Relaxed structures: WO3

In WO3, one W atom in 8 was replaced by V, Mo or Ta. All runs used one cell of 32 atoms, in which the atoms and the lattice relaxed.

V substituting for W in WO3 (Cmcm), 1 in 8, relaxed in PBE (VASP):
{"group": "Fmm2", "cell": {"a": 10.974, "b": 15.048, "c": 11.039}, "sites": [["O", "8c", 0, 0.1242, 0.1244], ["O", "8c", 0, 0.1252, 0.6254], ["O", "8d", 0.1196, 0, 0.9936], ["O", "8d", 0.1249, 0, 0.4919], ["O", "8d", 0.1255, 0, 0.7417], ["O", "8d", 0.1261, 0, 0.2416], ["O", "16e", 0.1248, 0.2491, 0.2589], ["O", "16e", 0.1256, 0.2491, 0.5085], ["O", "16e", 0.2484, 0.1249, 0.8766], ["V", "4a", 0, 0, 0.0873], ["W", "4a", 0, 0, 0.5993], ["W", "8b", 0.25, 0.25, 0.4021], ["W", "8c", 0, 0.2455, 0.1519], ["W", "8d", 0.2473, 0, 0.346]]}

Mo substituting for W in WO3 (Cmcm), 1 in 8, relaxed in PBE (VASP):
{"group": "Fmm2", "cell": {"a": 11.046, "b": 15.032, "c": 11.103}, "sites": [["Mo", "4a", 0, 0, 0.0916], ["O", "8c", 0, 0.1243, 0.1241], ["O", "8c", 0, 0.1252, 0.6255], ["O", "8d", 0.1226, 0, 0.991], ["O", "8d", 0.1237, 0, 0.491], ["O", "8d", 0.1263, 0, 0.2405], ["O", "8d", 0.1264, 0, 0.741], ["O", "16e", 0.1236, 0.2494, 0.2595], ["O", "16e", 0.1264, 0.25, 0.5095], ["O", "16e", 0.2495, 0.1249, 0.8757], ["W", "4a", 0, 0, 0.5959], ["W", "8b", 0.25, 0.25, 0.4049], ["W", "8c", 0, 0.2494, 0.1547], ["W", "8d", 0.2485, 0, 0.3441]]}

Ta substituting for W in WO3 (Cmcm), 1 in 8, relaxed in PBE (VASP):
{"group": "Fmm2", "cell": {"a": 11.014, "b": 15.203, "c": 11.048}, "sites": [["O", "8c", 0, 0.1241, 0.6233], ["O", "8c", 0, 0.1292, 0.1246], ["O", "8d", 0.1242, 0, 0.4912], ["O", "8d", 0.1244, 0, 0.741], ["O", "8d", 0.1281, 0, 0.2461], ["O", "8d", 0.1282, 0, 0.9903], ["O", "16e", 0.1244, 0.2484, 0.7577], ["O", "16e", 0.126, 0.2483, 0.5072], ["O", "16e", 0.2492, 0.1258, 0.8737], ["Ta", "4a", 0, 0, 0.1049], ["W", "4a", 0, 0, 0.5969], ["W", "8b", 0.25, 0.25, 0.4012], ["W", "8c", 0, 0.2494, 0.6519], ["W", "8d", 0.2442, 0, 0.8521]]}
